Relaxed structures: VGeO2

Superlattices of VGeO2 and VSiO2 were built with (0001) interfaces. Each has n planes of Ge and then n of Si, and n was varied. Indices refer to the conventional cell of the ordered crystal (R-3m). Each stands free: its atoms and lattice relaxed, so the two kinds of layer share one in-plane lattice. The two pure crystals are given unstrained, in the same structure.

VGeO2 (R-3m), spin-polarized, relaxed in r2SCAN (VASP):
{"group": "R-3m", "cell": {"a": 2.942, "c": 19.293}, "sites": [["Ge", "3a", 0, 0, 0], ["O", "6c", 0, 0, 0.1117], ["V", "3b", 0, 0, 0.5]]}

VGeO2 (R-3m), spin-polarized, relaxed in PBEsol (VASP) (doubtful):
{"group": "R-3m", "cell": {"a": 2.796, "c": 19.755}, "sites": [["Ge", "3a", 0, 0, 0], ["O", "6c", 0, 0, 0.1088], ["V", "3b", 0, 0, 0.5]]}

V2SiGeO4 (R-3m), 1 + 1 superlattice, unstable to distortion according to a learned potential, relaxed in PBEsol (VASP):
{"group": "R-3m", "cell": {"a": 2.743, "c": 38.205}, "sites": [["Ge", "3b", 0, 0, 0.5], ["O", "6c", 0, 0, 0.0473], ["O", "6c", 0, 0, 0.4436], ["Si", "3a", 0, 0, 0], ["V", "6c", 0, 0, 0.2535]]}

V2SiGeO4 (R-3m), 2 + 2 superlattice, spin-polarized, unstable to distortion according to a learned potential, relaxed in r2SCAN (VASP):
{"group": "R-3m", "cell": {"a": 2.91, "c": 74.307}, "sites": [["Ge", "6c", 0, 0, 0.1237], ["O", "6c", 0, 0, 0.0938], ["O", "6c", 0, 0, 0.152], ["O", "6c", 0, 0, 0.3488], ["O", "6c", 0, 0, 0.3972], ["Si", "6c", 0, 0, 0.3731], ["V", "3a", 0, 0, 0], ["V", "3b", 0, 0, 0.5], ["V", "6c", 0, 0, 0.2536]]}

V2SiGeO4 (R-3m), 2 + 2 superlattice, spin-polarized, unstable to distortion according to a learned potential, relaxed in PBEsol (VASP) (doubtful):
{"group": "R-3m", "cell": {"a": 2.739, "c": 76.303}, "sites": [["Ge", "6c", 0, 0, 0.1234], ["O", "6c", 0, 0, 0.0955], ["O", "6c", 0, 0, 0.1512], ["O", "6c", 0, 0, 0.3496], ["O", "6c", 0, 0, 0.3971], ["Si", "6c", 0, 0, 0.3734], ["V", "3a", 0, 0, 0], ["V", "3b", 0, 0, 0.5], ["V", "6c", 0, 0, 0.2532]]}

VSiO2 (R-3m), unstable to distortion according to a learned potential, relaxed in r2SCAN (VASP):
{"group": "R-3m", "cell": {"a": 2.698, "c": 18.357}, "sites": [["O", "6c", 0, 0, 0.0974], ["Si", "3a", 0, 0, 0], ["V", "3b", 0, 0, 0.5]]}
